Relaxed structures: CdHg4Se3Te2

In CdHg4Se3Te2, every Hg atom was replaced by Mg, Zn or Pb. Each began in the structure of CdHg4Se3Te2, and the atoms and the lattice relaxed within its symmetry.

CdHg4Se3Te2 (Cm), relaxed in r2SCAN (our DFT code):
{"group": "Cm", "cell": {"a": 14.872, "b": 4.495, "c": 10.956, "beta": 119.91}, "sites": [["Cd", "2a", 0.0031, 0, 0.9854], ["Hg", "2a", 0.1002, 0.5, 0.407], ["Hg", "2a", 0.1895, 0, 0.7913], ["Hg", "2a", 0.3148, 0.5, 0.2163], ["Hg", "2a", 0.3914, 0, 0.5987], ["Se", "2a", 0.1967, 0, 0.55], ["Se", "2a", 0.4059, 0, 0.3625], ["Se", "2a", 0.4927, 0.5, 0.7372], ["Te", "2a", 0.1051, 0.5, 0.1527], ["Te", "2a", 0.3006, 0.5, 0.949]]}

CdHg4Se3Te2 (Cm), relaxed in PBEsol (our DFT code):
{"group": "Cm", "cell": {"a": 14.732, "b": 4.453, "c": 10.862, "beta": 119.84}, "sites": [["Cd", "2a", 0.4971, 0.5, 0.0146], ["Hg", "2a", 0.1076, 0.5, 0.4008], ["Hg", "2a", 0.1861, 0, 0.7841], ["Hg", "2a", 0.31, 0.5, 0.209], ["Hg", "2a", 0.3999, 0, 0.5926], ["Se", "2a", 0.0068, 0, 0.2625], ["Se", "2a", 0.0947, 0.5, 0.6381], ["Se", "2a", 0.3031, 0.5, 0.4502], ["Te", "2a", 0.1993, 0, 0.0507], ["Te", "2a", 0.3955, 0, 0.8474]]}

CdHg4Se3Te2 (Cm), relaxed in BEEF-vdW (VASP):
{"group": "Cm", "cell": {"a": 15.235, "b": 4.608, "c": 11.225, "beta": 119.88}, "sites": [["Cd", "2a", 0.0031, 0, 0.9859], ["Hg", "2a", 0.0997, 0.5, 0.4061], ["Hg", "2a", 0.1907, 0, 0.7917], ["Hg", "2a", 0.3134, 0.5, 0.2154], ["Hg", "2a", 0.3924, 0, 0.5998], ["Se", "2a", 0.1967, 0, 0.5494], ["Se", "2a", 0.4052, 0, 0.362], ["Se", "2a", 0.4937, 0.5, 0.7393], ["Te", "2a", 0.1038, 0.5, 0.1511], ["Te", "2a", 0.3013, 0.5, 0.9493]]}

CdHg4Se3Te2 (Cm), relaxed in r2SCAN+rVV10 (our DFT code):
{"group": "Cm", "cell": {"a": 14.785, "b": 4.468, "c": 10.88, "beta": 120.01}, "sites": [["Cd", "2a", 0.0035, 0, 0.9851], ["Hg", "2a", 0.1002, 0.5, 0.4064], ["Hg", "2a", 0.1889, 0, 0.7918], ["Hg", "2a", 0.316, 0.5, 0.217], ["Hg", "2a", 0.3902, 0, 0.5986], ["Se", "2a", 0.196, 0, 0.55], ["Se", "2a", 0.4062, 0, 0.3633], ["Se", "2a", 0.492, 0.5, 0.736], ["Te", "2a", 0.1059, 0.5, 0.1527], ["Te", "2a", 0.301, 0.5, 0.9491]]}

CdHg4Se3Te2 (Cm), relaxed in HISS (our DFT code):
{"group": "Cm", "cell": {"a": 14.739, "b": 4.457, "c": 10.876, "beta": 119.74}, "sites": [["Cd", "2a", 0.0028, 0, 0.9858], ["Hg", "2a", 0.1006, 0.5, 0.4082], ["Hg", "2a", 0.19, 0, 0.791], ["Hg", "2a", 0.3134, 0.5, 0.2154], ["Hg", "2a", 0.3928, 0, 0.5983], ["Se", "2a", 0.1975, 0, 0.5503], ["Se", "2a", 0.4055, 0, 0.3612], ["Se", "2a", 0.4929, 0.5, 0.7372], ["Te", "2a", 0.1049, 0.5, 0.1537], ["Te", "2a", 0.2996, 0.5, 0.9488]]}

CdHg4Se3Te2 (Cm), relaxed in AM05 (SIESTA):
{"group": "Cm", "cell": {"a": 14.697, "b": 4.437, "c": 10.843, "beta": 119.66}, "sites": [["Cd", "2a", 0.4959, 0.5, 0.0169], ["Hg", "2a", 0.1078, 0.5, 0.401], ["Hg", "2a", 0.1882, 0, 0.7857], ["Hg", "2a", 0.308, 0.5, 0.2062], ["Hg", "2a", 0.4005, 0, 0.5902], ["Se", "2a", 0.0063, 0, 0.2649], ["Se", "2a", 0.0961, 0.5, 0.6399], ["Se", "2a", 0.3029, 0.5, 0.4493], ["Te", "2a", 0.198, 0, 0.05], ["Te", "2a", 0.3963, 0, 0.8459]]}

CdMg4Se3Te2 (Cm), relaxed in PBEsol (our DFT code):
{"group": "Cm", "cell": {"a": 14.403, "b": 4.37, "c": 10.652, "beta": 119.96}, "sites": [["Cd", "2a", 0.0009, 0, 0.9846], ["Mg", "2a", 0.1024, 0.5, 0.4159], ["Mg", "2a", 0.185, 0, 0.7815], ["Mg", "2a", 0.3194, 0.5, 0.2225], ["Mg", "2a", 0.3939, 0, 0.5974], ["Se", "2a", 0.1985, 0, 0.549], ["Se", "2a", 0.4075, 0, 0.3635], ["Se", "2a", 0.4897, 0.5, 0.7296], ["Te", "2a", 0.1082, 0.5, 0.159], ["Te", "2a", 0.2945, 0.5, 0.9469]]}

CdMg4Se3Te2 (Cm), relaxed in BEEF-vdW (VASP):
{"group": "Cm", "cell": {"a": 14.624, "b": 4.43, "c": 10.848, "beta": 119.8}, "sites": [["Cd", "2a", 0.0003, 0, 0.9845], ["Mg", "2a", 0.103, 0.5, 0.4178], ["Mg", "2a", 0.1848, 0, 0.7813], ["Mg", "2a", 0.3194, 0.5, 0.2222], ["Mg", "2a", 0.3938, 0, 0.5953], ["Se", "2a", 0.1993, 0, 0.5506], ["Se", "2a", 0.4079, 0, 0.3623], ["Se", "2a", 0.4894, 0.5, 0.7266], ["Te", "2a", 0.1101, 0.5, 0.1631], ["Te", "2a", 0.292, 0.5, 0.9464]]}

CdMg4Se3Te2 (Cm), relaxed in r2SCAN+rVV10 (our DFT code):
{"group": "Cm", "cell": {"a": 14.397, "b": 4.365, "c": 10.67, "beta": 119.95}, "sites": [["Cd", "2a", 0.4993, 0.5, 0.016], ["Mg", "2a", 0.1064, 0.5, 0.4039], ["Mg", "2a", 0.1803, 0, 0.7772], ["Mg", "2a", 0.3153, 0.5, 0.2188], ["Mg", "2a", 0.3971, 0, 0.5831], ["Se", "2a", 0.0107, 0, 0.272], ["Se", "2a", 0.0921, 0.5, 0.6368], ["Se", "2a", 0.3011, 0.5, 0.4501], ["Te", "2a", 0.2066, 0, 0.0532], ["Te", "2a", 0.3909, 0, 0.839]]}

CdMg4Se3Te2 (Cm), relaxed in HISS (our DFT code):
{"group": "Cm", "cell": {"a": 14.427, "b": 4.371, "c": 10.682, "beta": 119.88}, "sites": [["Cd", "2a", 0.4993, 0.5, 0.0153], ["Mg", "2a", 0.1061, 0.5, 0.4035], ["Mg", "2a", 0.1809, 0, 0.7778], ["Mg", "2a", 0.3151, 0.5, 0.2186], ["Mg", "2a", 0.3974, 0, 0.5837], ["Se", "2a", 0.0102, 0, 0.2707], ["Se", "2a", 0.0922, 0.5, 0.6369], ["Se", "2a", 0.3012, 0.5, 0.4503], ["Te", "2a", 0.2061, 0, 0.0533], ["Te", "2a", 0.3914, 0, 0.84]]}

CdMg4Se3Te2 (Cm), relaxed in AM05 (SIESTA):
{"group": "Cm", "cell": {"a": 14.5, "b": 4.392, "c": 10.723, "beta": 119.7}, "sites": [["Cd", "2a", 0.0015, 0, 0.9848], ["Mg", "2a", 0.1017, 0.5, 0.4144], ["Mg", "2a", 0.1866, 0, 0.7839], ["Mg", "2a", 0.317, 0.5, 0.2204], ["Mg", "2a", 0.3944, 0, 0.5982], ["Se", "2a", 0.1985, 0, 0.5494], ["Se", "2a", 0.4066, 0, 0.3626], ["Se", "2a", 0.4909, 0.5, 0.7315], ["Te", "2a", 0.1067, 0.5, 0.1573], ["Te", "2a", 0.2962, 0.5, 0.9474]]}

CdZn4Se3Te2 (Cm), relaxed in PBEsol (our DFT code):
{"group": "Cm", "cell": {"a": 13.77, "b": 4.158, "c": 10.251, "beta": 119.63}, "sites": [["Cd", "2a", 0.4997, 0.5, 0.9815], ["Se", "2a", 0.2013, 0, 0.555], ["Se", "2a", 0.4085, 0, 0.3592], ["Se", "2a", 0.4886, 0.5, 0.7194], ["Te", "2a", 0.1147, 0.5, 0.1739], ["Te", "2a", 0.2868, 0.5, 0.9464], ["Zn", "2a", 0.1046, 0.5, 0.4217], ["Zn", "2a", 0.1855, 0, 0.7832], ["Zn", "2a", 0.3179, 0.5, 0.221], ["Zn", "2a", 0.3924, 0, 0.5887]]}

CdZn4Se3Te2 (Cm), relaxed in BEEF-vdW (VASP):
{"group": "Cm", "cell": {"a": 14.128, "b": 4.268, "c": 10.524, "beta": 119.54}, "sites": [["Cd", "2a", 0.4995, 0.5, 0.9822], ["Se", "2a", 0.2015, 0, 0.5551], ["Se", "2a", 0.4086, 0, 0.3588], ["Se", "2a", 0.4889, 0.5, 0.7198], ["Te", "2a", 0.1145, 0.5, 0.1738], ["Te", "2a", 0.2865, 0.5, 0.9462], ["Zn", "2a", 0.1049, 0.5, 0.4214], ["Zn", "2a", 0.1858, 0, 0.7836], ["Zn", "2a", 0.317, 0.5, 0.2206], ["Zn", "2a", 0.393, 0, 0.5884]]}

CdZn4Se3Te2 (Cm), relaxed in r2SCAN+rVV10 (our DFT code):
{"group": "Cm", "cell": {"a": 13.796, "b": 4.165, "c": 10.282, "beta": 119.68}, "sites": [["Cd", "2a", 0.4999, 0.5, 0.9809], ["Se", "2a", 0.2015, 0, 0.5556], ["Se", "2a", 0.4088, 0, 0.3592], ["Se", "2a", 0.4881, 0.5, 0.7183], ["Te", "2a", 0.115, 0.5, 0.1749], ["Te", "2a", 0.2865, 0.5, 0.9465], ["Zn", "2a", 0.105, 0.5, 0.4224], ["Zn", "2a", 0.1852, 0, 0.7832], ["Zn", "2a", 0.3181, 0.5, 0.2212], ["Zn", "2a", 0.392, 0, 0.5879]]}

CdZn4Se3Te2 (Cm), relaxed in HISS (our DFT code):
{"group": "Cm", "cell": {"a": 13.854, "b": 4.179, "c": 10.312, "beta": 119.59}, "sites": [["Cd", "2a", 0.4998, 0.5, 0.9822], ["Se", "2a", 0.2012, 0, 0.5547], ["Se", "2a", 0.4085, 0, 0.3592], ["Se", "2a", 0.4889, 0.5, 0.7206], ["Te", "2a", 0.1144, 0.5, 0.1731], ["Te", "2a", 0.2871, 0.5, 0.9462], ["Zn", "2a", 0.1044, 0.5, 0.4209], ["Zn", "2a", 0.1854, 0, 0.783], ["Zn", "2a", 0.3176, 0.5, 0.2208], ["Zn", "2a", 0.3927, 0, 0.5891]]}

CdZn4Se3Te2 (Cm), relaxed in AM05 (SIESTA):
{"group": "Cm", "cell": {"a": 13.798, "b": 4.176, "c": 10.273, "beta": 119.91}, "sites": [["Cd", "2a", 0.4987, 0.5, 0.0192], ["Se", "2a", 0.0118, 0, 0.2824], ["Se", "2a", 0.0923, 0.5, 0.6415], ["Se", "2a", 0.2989, 0.5, 0.4444], ["Te", "2a", 0.2122, 0, 0.0534], ["Te", "2a", 0.3855, 0, 0.8251], ["Zn", "2a", 0.1083, 0.5, 0.4118], ["Zn", "2a", 0.1823, 0, 0.7797], ["Zn", "2a", 0.3142, 0.5, 0.2157], ["Zn", "2a", 0.3957, 0, 0.5768]]}

CdPb4Se3Te2 (Cm), relaxed in r2SCAN (our DFT code):
{"group": "Cm", "cell": {"a": 14.59, "b": 4.398, "c": 10.792, "beta": 119.33}, "sites": [["Cd", "2a", 0.0383, 0, 0.9829], ["Pb", "2a", 0.1264, 0.5, 0.3756], ["Pb", "2a", 0.2131, 0, 0.7758], ["Pb", "2a", 0.3206, 0.5, 0.1755], ["Pb", "2a", 0.4282, 0, 0.5697], ["Se", "2a", 0.0236, 0, 0.467], ["Se", "2a", 0.1153, 0.5, 0.883], ["Se", "2a", 0.2203, 0, 0.2662], ["Te", "2a", 0.3326, 0.5, 0.6898], ["Te", "2a", 0.4316, 0, 0.0645]]}

CdPb4Se3Te2 (Cm), relaxed in PBEsol (our DFT code):
{"group": "Cm", "cell": {"a": 14.393, "b": 4.346, "c": 10.641, "beta": 119.29}, "sites": [["Cd", "2a", 0.0393, 0, 0.9841], ["Pb", "2a", 0.1278, 0.5, 0.3769], ["Pb", "2a", 0.2113, 0, 0.7749], ["Pb", "2a", 0.3213, 0.5, 0.1745], ["Pb", "2a", 0.4273, 0, 0.5681], ["Se", "2a", 0.0233, 0, 0.4662], ["Se", "2a", 0.1142, 0.5, 0.8831], ["Se", "2a", 0.2209, 0, 0.2673], ["Te", "2a", 0.3329, 0.5, 0.6915], ["Te", "2a", 0.4317, 0, 0.0634]]}

CdPb4Se3Te2 (Cm), relaxed in BEEF-vdW (VASP):
{"group": "Cm", "cell": {"a": 14.83, "b": 4.472, "c": 10.964, "beta": 119.33}, "sites": [["Cd", "2a", 0.0378, 0, 0.9831], ["Pb", "2a", 0.1266, 0.5, 0.376], ["Pb", "2a", 0.2131, 0, 0.7754], ["Pb", "2a", 0.3207, 0.5, 0.1755], ["Pb", "2a", 0.428, 0, 0.5697], ["Se", "2a", 0.0236, 0, 0.4673], ["Se", "2a", 0.1158, 0.5, 0.8823], ["Se", "2a", 0.2208, 0, 0.2668], ["Te", "2a", 0.3322, 0.5, 0.6893], ["Te", "2a", 0.4314, 0, 0.0646]]}

CdPb4Se3Te2 (Cm), relaxed in r2SCAN+rVV10 (our DFT code):
{"group": "Cm", "cell": {"a": 14.485, "b": 4.371, "c": 10.724, "beta": 119.33}, "sites": [["Cd", "2a", 0.0386, 0, 0.9834], ["Pb", "2a", 0.1271, 0.5, 0.376], ["Pb", "2a", 0.2123, 0, 0.7751], ["Pb", "2a", 0.3211, 0.5, 0.1752], ["Pb", "2a", 0.4279, 0, 0.569], ["Se", "2a", 0.0234, 0, 0.4663], ["Se", "2a", 0.1151, 0.5, 0.8832], ["Se", "2a", 0.2208, 0, 0.2671], ["Te", "2a", 0.3325, 0.5, 0.6904], ["Te", "2a", 0.4313, 0, 0.0643]]}

CdPb4Se3Te2 (Cm), relaxed in HISS (our DFT code):
{"group": "Cm", "cell": {"a": 14.529, "b": 4.376, "c": 10.745, "beta": 119.31}, "sites": [["Cd", "2a", 0.0387, 0, 0.9829], ["Pb", "2a", 0.1256, 0.5, 0.3747], ["Pb", "2a", 0.2146, 0, 0.7761], ["Pb", "2a", 0.3206, 0.5, 0.1765], ["Pb", "2a", 0.4291, 0, 0.5713], ["Se", "2a", 0.0231, 0, 0.4667], ["Se", "2a", 0.1151, 0.5, 0.8827], ["Se", "2a", 0.2203, 0, 0.2662], ["Te", "2a", 0.3317, 0.5, 0.689], ["Te", "2a", 0.4312, 0, 0.064]]}

CdPb4Se3Te2 (Cm), relaxed in AM05 (SIESTA):
{"group": "Cm", "cell": {"a": 14.46, "b": 4.376, "c": 10.709, "beta": 119.31}, "sites": [["Cd", "2a", 0.0395, 0, 0.9843], ["Pb", "2a", 0.1278, 0.5, 0.3773], ["Pb", "2a", 0.211, 0, 0.7755], ["Pb", "2a", 0.3215, 0.5, 0.1726], ["Pb", "2a", 0.4257, 0, 0.5676], ["Se", "2a", 0.0234, 0, 0.4667], ["Se", "2a", 0.1132, 0.5, 0.8827], ["Se", "2a", 0.2204, 0, 0.2658], ["Te", "2a", 0.3343, 0.5, 0.6945], ["Te", "2a", 0.4332, 0, 0.063]]}

CdPb4Se3Te2 (Cm), held on the lattice of CdHg4Se3Te2, relaxed in r2SCAN (our DFT code):
{"group": "Cm", "cell": {"a": 14.872, "b": 4.495, "c": 10.955, "beta": 119.91}, "sites": [["Cd", "2a", 0.016, 0, 0.0038], ["Pb", "2a", 0.0351, 0.5, 0.2784], ["Pb", "2a", 0.1833, 0, 0.7491], ["Pb", "2a", 0.3664, 0, 0.6684], ["Pb", "2a", 0.3758, 0.5, 0.3009], ["Se", "2a", 0.1402, 0, 0.4424], ["Se", "2a", 0.429, 0, 0.4761], ["Se", "2a", 0.4969, 0.5, 0.7559], ["Te", "2a", 0.1422, 0.5, 0.1162], ["Te", "2a", 0.3151, 0.5, 0.9587]]}

CdPb4Se3Te2 (Cm), held on the lattice of CdHg4Se3Te2, relaxed in PBEsol (our DFT code):
{"group": "Cm", "cell": {"a": 14.732, "b": 4.453, "c": 10.862, "beta": 119.84}, "sites": [["Cd", "2a", 0.4857, 0.5, 0.9914], ["Pb", "2a", 0.1139, 0, 0.6819], ["Pb", "2a", 0.1408, 0.5, 0.3406], ["Pb", "2a", 0.3232, 0.5, 0.256], ["Pb", "2a", 0.4738, 0, 0.7423], ["Se", "2a", 0.0096, 0, 0.2423], ["Se", "2a", 0.0438, 0.5, 0.4983], ["Se", "2a", 0.3661, 0.5, 0.5691], ["Te", "2a", 0.1889, 0, 0.0383], ["Te", "2a", 0.3541, 0, 0.8899]]}

CdPb4Se3Te2 (Cm), held on the lattice of CdHg4Se3Te2, relaxed in BEEF-vdW (VASP):
{"group": "Cm", "cell": {"a": 15.235, "b": 4.608, "c": 11.225, "beta": 119.88}, "sites": [["Cd", "2a", 0.484, 0.5, 0.0008], ["Pb", "2a", 0.1277, 0, 0.7037], ["Pb", "2a", 0.133, 0.5, 0.3363], ["Pb", "2a", 0.3131, 0.5, 0.2431], ["Pb", "2a", 0.4601, 0, 0.7139], ["Se", "2a", 0.0032, 0, 0.2482], ["Se", "2a", 0.0768, 0.5, 0.5329], ["Se", "2a", 0.3599, 0.5, 0.5486], ["Te", "2a", 0.1823, 0, 0.038], ["Te", "2a", 0.36, 0, 0.8844]]}

CdPb4Se3Te2 (Cm), held on the lattice of CdHg4Se3Te2, relaxed in r2SCAN+rVV10 (our DFT code):
{"group": "Cm", "cell": {"a": 14.785, "b": 4.468, "c": 10.88, "beta": 120.01}, "sites": [["Cd", "2a", 0.0146, 0, 0.0086], ["Pb", "2a", 0.0305, 0.5, 0.2682], ["Pb", "2a", 0.1775, 0, 0.7419], ["Pb", "2a", 0.3641, 0, 0.6674], ["Pb", "2a", 0.3802, 0.5, 0.3093], ["Se", "2a", 0.1396, 0, 0.4338], ["Se", "2a", 0.4432, 0, 0.4902], ["Se", "2a", 0.4949, 0.5, 0.7596], ["Te", "2a", 0.1442, 0.5, 0.114], ["Te", "2a", 0.3112, 0.5, 0.9569]]}

CdPb4Se3Te2 (Cm), held on the lattice of CdHg4Se3Te2, relaxed in HISS (our DFT code):
{"group": "Cm", "cell": {"a": 14.739, "b": 4.457, "c": 10.876, "beta": 119.75}, "sites": [["Cd", "2a", 0.4818, 0.5, 0.9988], ["Pb", "2a", 0.1247, 0, 0.7017], ["Pb", "2a", 0.1329, 0.5, 0.331], ["Pb", "2a", 0.3127, 0.5, 0.2461], ["Pb", "2a", 0.4642, 0, 0.7185], ["Se", "2a", 0.0024, 0, 0.2473], ["Se", "2a", 0.0799, 0.5, 0.5308], ["Se", "2a", 0.3614, 0.5, 0.5558], ["Te", "2a", 0.1825, 0, 0.0396], ["Te", "2a", 0.3576, 0, 0.8805]]}

CdPb4Se3Te2 (Cm), held on the lattice of CdHg4Se3Te2, relaxed in AM05 (SIESTA):
{"group": "Cm", "cell": {"a": 14.696, "b": 4.437, "c": 10.842, "beta": 119.64}, "sites": [["Cd", "2a", 0.015, 0, 0.0158], ["Pb", "2a", 0.0184, 0.5, 0.2456], ["Pb", "2a", 0.1716, 0, 0.7369], ["Pb", "2a", 0.3568, 0, 0.6561], ["Pb", "2a", 0.3886, 0.5, 0.3266], ["Se", "2a", 0.1325, 0, 0.4206], ["Se", "2a", 0.4719, 0, 0.5163], ["Se", "2a", 0.489, 0.5, 0.7641], ["Te", "2a", 0.1474, 0.5, 0.1072], ["Te", "2a", 0.3087, 0.5, 0.9607]]}
